Relaxed structures: Bi5SbTe9

Sheets with different numbers of layers were taken from layered Bi5SbTe9, stacked as in the bulk. Each sheet stands free in vacuum, and its atoms and in-plane lattice relaxed.

Bi5SbTe9 (Cm), relaxed in r2SCAN+D3(BJ):
{"group": "Cm", "cell": {"a": 21.077, "b": 4.37, "c": 14.551, "beta": 129.13}, "sites": [["Bi", "2a", 0.0309, 0.5, 0.8679], ["Bi", "2a", 0.1367, 0, 0.4672], ["Bi", "2a", 0.1974, 0, 0.1994], ["Bi", "2a", 0.3637, 0.5, 0.5356], ["Bi", "2a", 0.4682, 0, 0.1315], ["Sb", "2a", 0.302, 0.5, 0.7977], ["Te", "2a", 0.0477, 0, 0.738], ["Te", "2a", 0.1231, 0.5, 0.6016], ["Te", "2a", 0.1658, 0.5, 0.3325], ["Te", "2a", 0.2154, 0.5, 0.0704], ["Te", "2a", 0.2839, 0, 0.921], ["Te", "2a", 0.3328, 0, 0.669], ["Te", "2a", 0.3817, 0, 0.4064], ["Te", "2a", 0.4515, 0.5, 0.2623], ["Te", "2a", 0.4991, 0.5, 0.9994]]}

Bi5SbTe9 (Cm), relaxed in rVV10:
{"group": "Cm", "cell": {"a": 20.84, "b": 4.472, "c": 14.616, "beta": 127.89}, "sites": [["Bi", "2a", 0.033, 0.5, 0.8671], ["Bi", "2a", 0.1345, 0, 0.4676], ["Bi", "2a", 0.1997, 0, 0.1987], ["Bi", "2a", 0.3659, 0.5, 0.5348], ["Bi", "2a", 0.4662, 0, 0.1323], ["Sb", "2a", 0.2994, 0.5, 0.7987], ["Te", "2a", 0.0519, 0, 0.7368], ["Te", "2a", 0.118, 0.5, 0.6016], ["Te", "2a", 0.166, 0.5, 0.3324], ["Te", "2a", 0.2196, 0.5, 0.0689], ["Te", "2a", 0.28, 0, 0.9236], ["Te", "2a", 0.3328, 0, 0.6689], ["Te", "2a", 0.3862, 0, 0.4052], ["Te", "2a", 0.4474, 0.5, 0.2637], ["Te", "2a", 0.4993, 0.5, 0.9996]]}

A sheet of Bi5SbTe9 (Cm), 1 layer, relaxed in r2SCAN+D3(BJ):
15
Lattice="11.5268 -0.0023 0 -0.8233 4.2804 0 0 0 20.6442" pbc="T T F"
Te 4.947 0.952 6.582
Te 0.829 2.379 6.559
Te 8.235 3.803 6.562
Bi 2.459 0.473 8.286
Bi 9.884 1.901 8.28
Bi 5.778 3.331 8.302
Te 3.291 2.852 10.35
Te 10.691 4.276 10.342
Te 7.428 1.429 10.361
Bi 4.955 0.953 12.376
Bi 0.811 2.375 12.383
Sb 8.216 3.8 12.366
Te 9.793 1.884 14.031
Te 2.466 0.474 14.107
Te 5.845 3.344 14.067

A sheet of Bi5SbTe9 (Cm), 1 layer, relaxed in rVV10:
15
Lattice="11.7166 -0.0032 0 -0.8372 4.3526 0 0 0 20.6442" pbc="T T F"
Te 5.028 0.967 6.511
Te 0.842 2.419 6.492
Te 8.37 3.867 6.494
Bi 2.503 0.481 8.249
Bi 10.047 1.932 8.241
Bi 5.872 3.386 8.262
Te 3.345 2.9 10.349
Te 10.869 4.347 10.341
Te 7.547 1.452 10.357
Bi 5.034 0.968 12.417
Bi 0.824 2.415 12.421
Sb 8.353 3.863 12.405
Te 9.961 1.916 14.102
Te 5.935 3.398 14.138
Te 2.507 0.482 14.175

A sheet of Bi5SbTe9 (Cm), 2 layers, relaxed in r2SCAN+D3(BJ):
30
Lattice="11.5463 -0.0028 0 -0.8249 4.2886 0 0 0 30.9845" pbc="T T F"
Te 4.956 0.953 6.52
Te 0.829 2.383 6.493
Te 8.248 3.81 6.497
Bi 2.458 0.473 8.216
Bi 9.897 1.904 8.208
Bi 5.784 3.336 8.234
Te 7.445 1.432 10.293
Te 3.296 2.858 10.274
Te 10.707 4.283 10.271
Bi 4.959 0.954 12.29
Bi 0.805 2.378 12.298
Sb 8.224 3.805 12.285
Te 2.471 0.475 14.021
Te 9.813 1.888 13.954
Te 5.844 3.348 13.986
Te 7.425 1.428 16.999
Te 3.317 2.862 16.998
Te 10.716 4.285 16.969
Bi 4.966 0.955 18.732
Bi 0.816 2.381 18.695
Bi 8.255 3.811 18.714
Te 2.462 0.474 20.757
Te 9.89 1.902 20.755
Te 5.787 3.337 20.777
Sb 7.408 1.425 22.778
Bi 3.314 2.861 22.783
Bi 10.712 4.284 22.796
Te 8.158 3.793 24.437
Te 5.028 0.967 24.469
Te 0.821 2.381 24.514

A sheet of Bi5SbTe9 (Cm), 2 layers, relaxed in rVV10:
30
Lattice="11.7702 -0.0033 0 -0.841 4.3727 0 0 0 30.9845" pbc="T T F"
Te 5.055 0.972 6.504
Te 0.847 2.43 6.476
Te 8.409 3.885 6.479
Bi 2.508 0.482 8.223
Bi 10.089 1.941 8.213
Bi 5.896 3.401 8.242
Te 7.595 1.461 10.335
Te 3.364 2.914 10.315
Te 10.918 4.367 10.313
Bi 5.053 0.972 12.364
Bi 0.822 2.425 12.371
Sb 8.386 3.88 12.37
Te 2.522 0.485 14.13
Te 10.021 1.927 14.075
Te 5.945 3.411 14.101
Te 7.566 1.455 16.891
Te 3.379 2.917 16.883
Te 10.919 4.367 16.854
Bi 0.833 2.427 18.617
Bi 8.416 3.886 18.64
Bi 5.059 0.973 18.655
Te 2.504 0.482 20.711
Te 10.082 1.939 20.711
Te 5.892 3.401 20.727
Sb 7.553 1.453 22.771
Bi 3.375 2.916 22.776
Bi 10.919 4.367 22.792
Te 5.117 0.984 24.486
Te 0.837 2.428 24.531
Te 8.319 3.867 24.457
